Crystal record: Sc2Cu (I4/mmm)

Sc2Cu was derived from Ti2Ag (I4/mmm) by replacing Ti by Sc, then replacing Ag by Cu.

We optimised the atoms and lattice with plane-wave r2SCAN in VASP, keeping the symmetry. For comparison we relaxed it with PBEsol (VASP), the machine-learned potential PET-OMat-S and AM05 (Quantum ESPRESSO).

Computing times, on virtual CPUs of a shared AMD EPYC server
Method | k-points | One run
r2SCAN (VASP) | 12×12×12 | not given
PBEsol (VASP) | 12×12×12 | not given
AM05 (Quantum ESPRESSO) | 12×12×12 | 4.2 min on 2 CPUs
PET-OMat-S | n/a | under 1 s on 1 CPU
One run is the wall time to compute the 3-atom cell from scratch, at fixed geometry with those k-points, plus any analysis of its bands, orbitals and charges, which differs between methods.

Optical values are for the mean permittivity over polarisations, from direct transitions, broadened by 0.1 eV or more, and lack excitons, local fields and phonons. They have a k-mesh of their own (24×24×24), which can leave them a few per cent off. Free electrons have Gaussian fillings of 0.2 eV here, and an assumed damping of 0.1 eV. In tests on known metals, the reflectance of orange or red light was typically 5 points off, but up to 30 in coloured ones such as copper and gold. In tests on known crystals, the index and extinction at 193 nm were typically 0.1 off, and at times 0.6. The Fermi velocity is from interpolated bands, which at times puts it 10 to 20% too low. The density of states is a broadened average over interpolated bands, and can be 20% or more from the value at the Fermi level itself.

Formation energy (eV/atom): r2SCAN gives −0.157, PBEsol gives −0.133, PET-OMat-S gives −0.147, AM05 gives −0.130
Volume per atom (Å³): r2SCAN gives 20.05, PBEsol gives 19.26, PET-OMat-S gives 19.90, AM05 gives 19.31
Reflectance at 589 nm (%): r2SCAN gives 54.4, PBEsol gives 55.3
Refractive index at 589 nm: r2SCAN gives 1.64, PBEsol gives 1.82
Extinction coefficient at 193 nm: r2SCAN gives 1.64, PBEsol gives 1.72
Bulk modulus (GPa): PBEsol gives 74, PET-OMat-S gives 65
Density of states at E_F (states/eV per atom): r2SCAN gives 1.19, PBEsol gives 1.54, AM05 gives 1.49
Shear modulus (GPa): PBEsol gives 35, PET-OMat-S gives 31
Debye temperature from elasticity (K): PBEsol gives 350, PET-OMat-S gives 331
Highest phonon at Γ (cm⁻¹): PBEsol gives 203, PET-OMat-S gives 191
Mean Fermi velocity (10⁵ m/s): r2SCAN gives 2.4, PBEsol gives 2.0, AM05 gives 2.0

It has no band gap in r2SCAN, and the states at the Fermi level are mainly Sc d.

At 0 K, PBEsol finds no imaginary vibration at the zone centre.

The crystal is tetragonal (I4/mmm). Its primitive cell in POSCAR format:
Sc2Cu
1.0
0 -3.2223 0
-3.2223 0 0
1.6112 -1.6112 -5.7934
Sc Cu
2 1
Direct
0.3615 0.6385 0.277
0.6385 0.3615 0.723
0 0 0